LiSnNO (R3m)

This crystal was derived from LiGeNO (R3m) by replacing Ge by Sn.

Method
r2SCAN: meta-GGA DFT (VASP), gave the structure
HSE06: hybrid DFT (VASP), at the r2SCAN geometry
PBEsol: plane-wave DFT (Quantum ESPRESSO), relaxed for itself
RPA@r2SCAN: random-phase approximation (VASP), at the r2SCAN geometry

Computing times, on virtual CPUs of a shared Intel Xeon server
Method | k-points | One run
r2SCAN (VASP) | 11×11×11 | not given
PBEsol (Quantum ESPRESSO) | 11×11×11 | 2.6 min on 1 CPU
rSCAN (GPAW) | 11×11×11 | not given
SCAN+rVV10 (VASP) | 11×11×11 | not given
B1WC (VASP) | 6×6×6 | not given
HSE06 (VASP) | 6×6×6 | not given
RPA@r2SCAN (VASP) | n/a | not given
One run is the wall time to compute the 4-atom cell from scratch, at fixed geometry with those k-points, plus any analysis of its bands, orbitals and charges, which differs between methods. The RPA's time for a cell covers about twenty starts of its program, on the primitive cell and several k-meshes, which count as one run.

The RPA's numerical error is about 5 meV per atom in a crystal with a clear gap and 15 in one without, or at times three times that, so it doesn't resolve smaller differences.

Properties
Property | Method and value
Band gap (eV) | r2SCAN gives 1.36, HSE06 gives 2.24, PBEsol gives 0.92
Formation energy (eV/atom) | r2SCAN gives −1.031, PBEsol gives −0.949, RPA@r2SCAN gives −1.014
Volume per atom (Å³) | r2SCAN gives 13.19, PBEsol gives 13.17
Bulk modulus (GPa) | PBEsol gives 85
Harmonic-mean electron mass (m_e) | r2SCAN gives 0.198, PBEsol gives 0.169
Harmonic-mean hole mass (m_e) | r2SCAN gives 0.90, PBEsol gives 0.73
Shear modulus (GPa) | PBEsol gives 41
Debye temperature from elasticity (K) | PBEsol gives 408

In r2SCAN the gap is direct; the valence edge is mainly O p; the conduction edge is mainly Sn s and N s.

Stability
At 0 K, PBEsol finds no imaginary vibration at the zone centre.

Structure
The crystal is trigonal (R3m). Its primitive cell in POSCAR format:
LiSnNO
1.0
-3.3555 0 0
1.6777 -2.9059 0
1.6777 0.9686 5.4095
Li N O Sn
1 1 1 1
Direct
0.9999 0.9999 0.9998
0.2591 0.1295 0.3886
0.2567 0.6283 0.885
0.0168 0.5084 0.5252

Li has 1 N at 2.10 and 3 O at 2.03 Å; Sn has 3 N at 2.07 and 1 O at 1.95 Å.